Cubic ZrNbV4 from first principles

ZrNbV4 was built from TaNbV4 (F-43m) by replacing Ta by Zr.

How was it computed?
r2SCAN: meta-GGA DFT (our DFT code), gave the structure
PBEsol: plane-wave DFT (our DFT code), relaxed for itself

Computing times, on virtual CPUs of a shared Intel Xeon server
Method | k-points | One run
r2SCAN (our DFT code) | 9×9×9 | 69 s on 1 CPU
PBEsol (our DFT code) | 9×9×9 | 43 s on 1 CPU
MS2 (GPAW) | 9×9×9 | not given
HSE06 (our DFT code) | 7×7×7 | 70 s on 4 CPUs
One run is the wall time to compute the 6-atom cell from scratch, at fixed geometry with those k-points, plus any analysis of its bands, orbitals and charges, which differs between methods.

The plasma energy is the unscreened one, from the bands' slopes on the Fermi surface, which was sampled on a fine grid of its own, and not on the k-mesh. It is not the plasmon's energy, which is shifted by transitions between bands. Among metals that have been measured, Drude fits to optical data mostly come within 10% of such values for simple and noble metals. They are up to about 40% lower for transition metals and their compounds, and lower still for strongly correlated ones. The product ρλ of resistivity and mean free path follows from the Fermi surface alone, which was sampled on a fine grid of its own, and not on the k-mesh. It assumes one mean free path λ for all electrons, and gives neither ρ nor λ by itself. The smaller it is, the less resistivity a thin film's or wire's surfaces add. As a guide to real films it is rough: among metals that have been measured, fits to resistivity against thickness match it for some, and are larger for most, at times tenfold.

Where are the atoms?
The crystal is cubic (F-43m). Its primitive cell in POSCAR format:
ZrNbV4
1.0
0 3.6122 3.6122
3.6122 0 3.6122
3.6122 3.6122 0
V Nb Zr
4 1 1
Direct
0.3747 0.8758 0.3747
0.3747 0.3747 0.8758
0.3747 0.3747 0.3747
0.8758 0.3747 0.3747
0.75 0.75 0.75
0 0 0

What does the calculation predict?
Formation energy (eV/atom): r2SCAN gives 0.024, PBEsol gives 0.008
Volume per atom (Å³): r2SCAN gives 15.71, PBEsol gives 15.29
Drude plasma energy (mean over directions), in eV: r2SCAN gives 3.68, PBEsol gives 3.79
Resistivity times mean free path, ρλ (mean over directions), in 10⁻¹⁶ Ω m²: r2SCAN gives 8.16, PBEsol gives 8.30

It has no band gap in r2SCAN, and the states at the Fermi level are mainly V d. It has none in HSE06 either.

What is known of its stability?
At 0 K, PBEsol finds no imaginary vibration in a supercell of 48 atoms. In r2SCAN it is unstable against its elements.